Nb6CoZn6 (R-3m)

The starting structure is that of Nb6Zn7 (R-3m), with the Zn on one of its sites replaced by Co.

Method
VASP relaxed the atoms and the lattice in PBE, with PBE PAW potentials (Co, Zn, Nb_pv), a 520 eV cutoff, Gaussian smearing of 0.1 eV and 6×6×6 k-points along the computed cell's own vectors. The spins are collinear and spin–orbit coupling is left out, so no moment has an orbital part. An atom's moment is the part within a sphere round it, so the atoms' moments needn't add up to the cell's. In a test, such moments on V to Ni lay typically 0.2 to 0.4 μB from measured ordered moments. In a test, a search of spin orders like the one below ended with antiparallel spins for three in four known antiferromagnets, and with parallel ones for seven in eight ferromagnets.

Computing times, on virtual CPUs of a shared server
Method | k-points | Work | Runs | Total CPU time
PBE (VASP) | 6×6×6 | 1 cell of 13 atoms, relaxed | 8 | 20 h
A total includes any relaxation, mostly from another method's geometry, and further runs for band edges, spin states, other properties or references, whose cells and meshes can differ.

The PBE formation energy is against the pure elements, each relaxed by the same method, and has no fitted corrections. In a test on known compounds, such values lay typically 0.05 eV per atom from measured enthalpies, and over 0.18 in one case of ten. It doesn't show whether the crystal is stable against other compounds.

Structure
The crystal is trigonal (R-3m). Its 13-atom cell in extended XYZ format, in Å:
13
Lattice="2.5335 4.3882 0 -2.5335 4.3882 0 0 -2.9255 9.1151" pbc="T T T"
Co 0 0 0
Zn -1.262 5.122 2.032
Zn 0 7.308 2.032
Zn 1.262 5.122 2.032
Zn 1.262 0.729 7.083
Zn 0 -1.457 7.083
Zn -1.262 0.729 7.083
Nb 0 5.851 4.524
Nb 0 0 4.591
Nb 0 2.925 8.654
Nb 0 2.925 0.461
Nb 0 2.925 5.785
Nb 0 2.925 3.33

Spin moments in μB, in the same order of atoms:
PBE: 1.19 0.00 0.00 0.00 0.00 0.00 0.00 −0.03 −0.03 0.22 0.22 0.03 0.03

Results
Net spin moment of the 13-atom cell: PBE gives 1.68 μB
Formation energy: PBE gives −0.100 eV/atom
Volume: PBE gives 15.59 Å³ per atom

In PBE the state given has parallel spins, and no gap or one of under 0.1 eV. Its spins started with sizes of 2.5 μB on Co. The crystal was first relaxed from a start with parallel spins, and two other patterns of signs were then tried at that geometry. The first state is the one given. The nearest other had antiparallel spins that cancel, and lay 6 meV per atom of Co above it. So small a difference leaves the true order open. The relaxation kept the symmetry of the atoms and their starting spins. Any distortions of under 0.02 Å were then averaged out.